WMoSSe3 (Pmc21)

The starting structure is that of WSe2 (P6_3/mmc), with 1/4 of the Se replaced by S and 1/2 of the W replaced by Mo in one ordered arrangement.

The geometry is from HSE06+D3 (VASP, 450 eV cutoff) under symmetry constraints. Values from r2SCAN+D3(BJ) (our DFT code) and the machine-learned potential MACE-MPA-0+D3(BJ) follow a separate relaxation.

Computing times, on virtual CPUs of a shared AMD EPYC server
Method | k-points | One run
HSE06+D3 (VASP) | 4×2×1 | not given
r2SCAN+D3(BJ) (our DFT code) | 8×5×2 | 2.2 min on 1 CPU
r2SCAN (our DFT code) | 8×5×2 | 73 s on 1 CPU
TASK (VASP) | 8×5×2 | not given
HSE12+SOC (our DFT code) | 4×3×1 | 5.8 min on 4 CPUs
MACE-MPA-0+D3(BJ) | n/a | under 1 s on 1 CPU
One run is the wall time to compute the 12-atom cell from scratch, at fixed geometry with those k-points, plus any analysis of its bands, orbitals and charges, which differs between methods. Semilocal runs correct the energies, forces and stresses of HSE06+D3 (VASP) for a coarse k-mesh, and a single run's time leaves them out.

Spin-orbit coupling is left out of the properties listed below, though the crystal holds W. The formation energy's elemental references include the S8 molecule. HSE06+D3 (VASP): In tests on layered crystals, this functional mostly had a layer's own lattice within 1%, but put the layers 2 to 3% too far apart. The HSE06+D3 k-mesh is coarse, which can put its gap about 0.1 eV off.

Property | HSE06+D3 | r2SCAN+D3(BJ) | MACE-MPA-0+D3(BJ)
Band gap (eV) | 1.51 | 1.01 | n/a
Formation energy (eV/atom) | n/a | −0.770 | −0.718
Volume per atom (Å³) | 19.62 | 19.90 | 19.98
Bulk modulus (GPa) | n/a | n/a | 55
Harmonic-mean electron mass (m_e) | n/a | 0.713 | n/a

In HSE06+D3 the gap is indirect; the valence edge is mainly Mo d and W d.

At 0 K, rVV10 in our DFT code finds no imaginary vibration at the zone centre.

The crystal is orthorhombic (Pmc21). Its primitive cell in extended XYZ format, in Å:
12
Lattice="3.2343 0 0 0 5.5956 0 0 0 13.0061" pbc="T T T"
S 1.617 0.929 4.787
S 1.617 4.666 11.29
Se 0 1.874 11.453
Se 0 1.87 8.125
Se 1.617 0.93 1.59
Se 0 3.721 4.95
Se 1.617 4.665 8.093
Se 0 3.726 1.622
Mo 0 1.839 3.277
Mo 0 3.756 9.78
W 1.617 0.914 9.788
W 1.617 4.682 3.285